TaNbWC3 (P-6)

This crystal was modelled from TaNbWN3 (P-6; itself made from TaN by substitution) by replacing N by C.

How was it computed?
PBE: plane-wave DFT (VASP), gave the structure
PET-MAD-S 1.6: machine-learned potential, relaxed for itself

Computing times, on virtual CPUs of a shared server
Method | k-points | One run
PBE (VASP) | 8×8×13 | 4.4 min on 1 CPU
r2SCAN (VASP) | 8×8×13 | 4.3 min on 4 CPUs
PET-MAD-S 1.6 | n/a | under 1 s on 1 CPU
One run is the wall time to compute the 6-atom cell from scratch, at fixed geometry with those k-points, plus any analysis of its bands, orbitals and charges, which differs between methods.

The density of states is a broadened average over interpolated bands, and can be 20% or more from the value at the Fermi level itself. The formation energy's elemental references include diamond-cubic C.

Where are the atoms?
The crystal is hexagonal (P-6). Its primitive cell in POSCAR format:
TaNbWC3
1.0
5.2794 0 0
-2.6397 4.5721 0
0 0 2.9481
C Nb Ta W
3 1 1 1
Direct
0.3954 0.992 0
0.5966 0.6046 0
0.008 0.4034 0
0.6667 0.3333 0.5
0 0 0
0.3333 0.6667 0.5

What does the calculation predict?
Property | Method and value
Formation energy (eV/atom) | PBE gives −0.057, PET-MAD-S 1.6 gives −0.162
Volume per atom (Å³) | PBE gives 11.86, PET-MAD-S 1.6 gives 11.81
Bulk modulus (GPa) | PET-MAD-S 1.6 gives 290
Density of states at E_F (states/eV per atom) | PBE gives 0.43

It has no band gap in PBE.

What is known of its stability?
At 0 K, PET-MAD-S 1.6 finds no imaginary vibration in a supercell of 48 atoms.